Relaxed structures: Ta4C2SiGe

In Ta4C2SiGe, every Ta atom was replaced by Mo or W. Each began in the structure of Ta4C2SiGe, and the atoms and the lattice relaxed within its symmetry.

Ta4C2SiGe (P-6m2), relaxed in LDA (VASP):
{"group": "P-6m2", "cell": {"a": 3.198, "c": 12.266}, "sites": [["C", "2h", "1/3", "2/3", 0.2525], ["Ge", "1e", "2/3", "1/3", 0], ["Si", "1b", 0, 0, 0.5], ["Ta", "2g", 0, 0, 0.1584], ["Ta", "2i", "2/3", "1/3", 0.3481]]}

Ta4C2SiGe (P-6m2), relaxed in rSCAN (VASP):
{"group": "P-6m2", "cell": {"a": 3.24, "c": 12.265}, "sites": [["C", "2h", "1/3", "2/3", 0.2524], ["Ge", "1e", "2/3", "1/3", 0], ["Si", "1b", 0, 0, 0.5], ["Ta", "2g", 0, 0, 0.1582], ["Ta", "2i", "2/3", "1/3", 0.3487]]}

Ta4C2SiGe (P-6m2), relaxed in TM (VASP):
{"group": "P-6m2", "cell": {"a": 3.206, "c": 12.398}, "sites": [["C", "2h", "1/3", "2/3", 0.2526], ["Ge", "1e", "2/3", "1/3", 0], ["Si", "1b", 0, 0, 0.5], ["Ta", "2g", 0, 0, 0.1585], ["Ta", "2i", "2/3", "1/3", 0.3483]]}

Ta4C2SiGe (P-6m2), relaxed in HSE06 (our DFT code):
{"group": "P-6m2", "cell": {"a": 3.222, "c": 12.333}, "sites": [["C", "2h", "1/3", "2/3", 0.2526], ["Ge", "1e", "2/3", "1/3", 0], ["Si", "1b", 0, 0, 0.5], ["Ta", "2g", 0, 0, 0.1594], ["Ta", "2i", "2/3", "1/3", 0.3476]]}

Mo4C2SiGe (P-6m2), relaxed in PBEsol (our DFT code):
{"group": "P-6m2", "cell": {"a": 3.083, "c": 12.442}, "sites": [["C", "2h", "1/3", "2/3", 0.2533], ["Ge", "1e", "2/3", "1/3", 0], ["Mo", "2g", 0, 0, 0.1638], ["Mo", "2i", "2/3", "1/3", 0.3468], ["Si", "1b", 0, 0, 0.5]]}

Mo4C2SiGe (P-6m2), relaxed in LDA (VASP):
{"group": "P-6m2", "cell": {"a": 3.073, "c": 12.373}, "sites": [["C", "2h", "1/3", "2/3", 0.2532], ["Ge", "1e", "2/3", "1/3", 0], ["Mo", "2g", 0, 0, 0.1637], ["Mo", "2i", "2/3", "1/3", 0.3468], ["Si", "1b", 0, 0, 0.5]]}

Mo4C2SiGe (P-6m2), relaxed in TM (VASP):
{"group": "P-6m2", "cell": {"a": 3.085, "c": 12.503}, "sites": [["C", "2h", "1/3", "2/3", 0.2533], ["Ge", "1e", "2/3", "1/3", 0], ["Mo", "2g", 0, 0, 0.1634], ["Mo", "2i", "2/3", "1/3", 0.3473], ["Si", "1b", 0, 0, 0.5]]}

Mo4C2SiGe (P-6m2), relaxed in HSE06 (our DFT code):
{"group": "P-6m2", "cell": {"a": 3.11, "c": 12.256}, "sites": [["C", "2h", "1/3", "2/3", 0.2538], ["Ge", "1e", "2/3", "1/3", 0], ["Mo", "2g", 0, 0, 0.1664], ["Mo", "2i", "2/3", "1/3", 0.348], ["Si", "1b", 0, 0, 0.5]]}

W4C2SiGe (P-6m2), relaxed in PBEsol (our DFT code):
{"group": "P-6m2", "cell": {"a": 3.113, "c": 12.305}, "sites": [["C", "2h", "1/3", "2/3", 0.2531], ["Ge", "1e", "2/3", "1/3", 0], ["Si", "1b", 0, 0, 0.5], ["W", "2g", 0, 0, 0.163], ["W", "2i", "2/3", "1/3", 0.3471]]}

W4C2SiGe (P-6m2), relaxed in LDA (VASP):
{"group": "P-6m2", "cell": {"a": 3.107, "c": 12.239}, "sites": [["C", "2h", "1/3", "2/3", 0.253], ["Ge", "1e", "2/3", "1/3", 0], ["Si", "1b", 0, 0, 0.5], ["W", "2g", 0, 0, 0.1627], ["W", "2i", "2/3", "1/3", 0.3472]]}

W4C2SiGe (P-6m2), relaxed in rSCAN (VASP):
{"group": "P-6m2", "cell": {"a": 3.144, "c": 12.163}, "sites": [["C", "2h", "1/3", "2/3", 0.2532], ["Ge", "1e", "2/3", "1/3", 0], ["Si", "1b", 0, 0, 0.5], ["W", "2g", 0, 0, 0.1638], ["W", "2i", "2/3", "1/3", 0.3482]]}

W4C2SiGe (P-6m2), relaxed in TM (VASP):
{"group": "P-6m2", "cell": {"a": 3.11, "c": 12.357}, "sites": [["C", "2h", "1/3", "2/3", 0.2532], ["Ge", "1e", "2/3", "1/3", 0], ["Si", "1b", 0, 0, 0.5], ["W", "2g", 0, 0, 0.1627], ["W", "2i", "2/3", "1/3", 0.3477]]}

W4C2SiGe (P-6m2), relaxed in HSE06 (our DFT code):
{"group": "P-6m2", "cell": {"a": 3.143, "c": 12.125}, "sites": [["C", "2h", "1/3", "2/3", 0.2531], ["Ge", "1e", "2/3", "1/3", 0], ["Si", "1b", 0, 0, 0.5], ["W", "2g", 0, 0, 0.1646], ["W", "2i", "2/3", "1/3", 0.3476]]}

W4C2SiGe (P-6m2), held on the lattice of Ta4C2SiGe, relaxed in r2SCAN (our DFT code):
{"group": "P-6m2", "cell": {"a": 3.241, "c": 12.255}, "sites": [["C", "2h", "1/3", "2/3", 0.2532], ["Ge", "1e", "2/3", "1/3", 0], ["Si", "1b", 0, 0, 0.5], ["W", "2g", 0, 0, 0.1683], ["W", "2i", "2/3", "1/3", 0.3486]]}

W4C2SiGe (P-6m2), held on the lattice of Ta4C2SiGe, relaxed in PBEsol (our DFT code):
{"group": "P-6m2", "cell": {"a": 3.206, "c": 12.337}, "sites": [["C", "2h", "1/3", "2/3", 0.2533], ["Ge", "1e", "2/3", "1/3", 0], ["Si", "1b", 0, 0, 0.5], ["W", "2g", 0, 0, 0.1666], ["W", "2i", "2/3", "1/3", 0.3465]]}

W4C2SiGe (P-6m2), held on the lattice of Ta4C2SiGe, relaxed in LDA (VASP):
{"group": "P-6m2", "cell": {"a": 3.198, "c": 12.268}, "sites": [["C", "2h", "1/3", "2/3", 0.2533], ["Ge", "1e", "2/3", "1/3", 0], ["Si", "1b", 0, 0, 0.5], ["W", "2g", 0, 0, 0.1662], ["W", "2i", "2/3", "1/3", 0.3463]]}

W4C2SiGe (P-6m2), held on the lattice of Ta4C2SiGe, relaxed in TM (VASP):
{"group": "P-6m2", "cell": {"a": 3.206, "c": 12.4}, "sites": [["C", "2h", "1/3", "2/3", 0.2535], ["Ge", "1e", "2/3", "1/3", 0], ["Si", "1b", 0, 0, 0.5], ["W", "2g", 0, 0, 0.1664], ["W", "2i", "2/3", "1/3", 0.3471]]}

W4C2SiGe (P-6m2), held on the lattice of Ta4C2SiGe, relaxed in HSE06 (our DFT code):
{"group": "P-6m2", "cell": {"a": 3.222, "c": 12.333}, "sites": [["C", "2h", "1/3", "2/3", 0.2538], ["Ge", "1e", "2/3", "1/3", 0], ["Si", "1b", 0, 0, 0.5], ["W", "2g", 0, 0, 0.1686], ["W", "2i", "2/3", "1/3", 0.3472]]}
